Relaxed structures: Cd3In2GeO8

One point defect at a time was put into Cd3In2GeO8: O vacancy (site 7 of 8); Cd-on-In antisite (6-fold site); Li interstitial. The perfect cell has 28 atoms. Its lattice was held, and the atoms relaxed.

A neutral O vacancy (site 7 of 8) in Cd3In2GeO8 (Cm), 28-atom cell, relaxed in PBEsol:
27
Lattice="-0.0002 6.7502 0 0.6928 -3.3751 -6.1836 -9.0488 -1.6873 0.0414" pbc="T T T"
In -8.161 -1.675 -6.081
In -8.178 1.682 -6.092
O -5.159 1.675 -6.053
O -5.143 -1.672 -6.046
Cd -2.502 -1.677 -5.501
Cd -2.41 1.685 -5.51
O -0.335 -1.683 -5.302
O -0.244 1.69 -5.306
O -7.503 -1.753 -3.967
O -7.512 1.759 -3.979
Cd -5.392 -1.875 -3.598
O -3.293 1.71 -3.552
Cd -5.407 1.857 -3.647
O -3.266 -1.731 -3.492
In -8.645 -3.368 -3.069
In -8.322 0 -2.954
O -5.848 0.003 -2.458
Cd -2.714 0.018 -2.347
Cd -2.608 3.331 -2.314
O -0.545 0.041 -2.116
O -0.481 3.334 -2.104
O -7.713 3.382 -0.871
Ge -5.767 3.387 -0.896
O -7.719 0.001 -0.672
Ge -5.798 0 -0.672
O -3.905 -0.009 -0.509
O -3.838 3.39 -0.533

A neutral Cd-on-In antisite (6-fold site) in Cd3In2GeO8 (Cm), 28-atom cell, spin-polarized, relaxed in PBEsol:
28
Lattice="-0.0002 6.7502 0 0.6928 -3.3751 -6.1836 -9.0488 -1.6873 0.0414" pbc="T T T"
In -8.176 -1.689 -6.12
Cd -8.181 1.691 -6.127
O -5.246 1.694 -6.075
O -5.153 -1.697 -6.042
Cd -2.397 -1.695 -5.481
Cd -2.372 1.691 -5.457
O -0.29 -1.612 -5.245
O -0.269 1.62 -5.237
O -7.501 -1.692 -3.983
O -7.563 1.694 -3.901
Cd -5.381 -1.692 -3.8
Cd -5.429 1.693 -3.809
O -3.253 -1.695 -3.532
O -3.292 1.696 -3.543
In -8.57 -0.004 -3.026
In -8.593 3.381 -3.035
O -5.51 0.001 -2.46
O -5.491 3.376 -2.447
Cd -2.798 0.009 -2.295
Cd -2.826 3.367 -2.262
O -0.614 0.003 -2.199
O -0.646 3.374 -2.082
O -7.68 0.073 -0.878
O -7.676 3.3 -0.873
Ge -5.807 0.003 -0.725
Ge -5.813 3.369 -0.717
O -3.918 -0.02 -0.387
O -3.942 3.391 -0.353

A neutral Li interstitial in Cd3In2GeO8 (Cm), 28-atom cell, relaxed in PBEsol:
29
Lattice="-0.0002 6.7502 0 0.6928 -3.3751 -6.1836 -9.0488 -1.6873 0.0414" pbc="T T T"
In -8.077 -1.728 -6.081
O -5.166 -1.73 -5.987
In -8.311 1.626 -5.982
O -5.004 1.614 -5.987
Cd -2.505 1.604 -5.604
Cd -2.471 -1.718 -5.516
O -0.369 1.537 -5.358
O -0.333 -1.638 -5.265
Li -0.673 0.003 -4.153
O -7.547 -1.713 -3.975
O -7.478 1.615 -4.015
Cd -5.33 -1.74 -3.702
Cd -5.283 1.626 -3.717
O -3.194 -1.756 -3.489
O -3.139 1.566 -3.536
In -8.145 -0.014 -2.766
In -8.184 3.285 -2.826
O -5.904 -0.044 -2.376
O -5.942 3.304 -2.432
Cd -2.48 3.274 -2.384
Cd -2.643 -0.086 -2.231
O -0.439 -0.044 -2.134
O -0.33 3.313 -2.037
Ge -5.769 3.322 -0.657
Ge -5.783 -0.063 -0.599
O -3.896 3.266 -0.638
O -7.669 3.395 -0.568
O -7.67 -0.125 -0.523
O -3.922 -0.01 -0.49
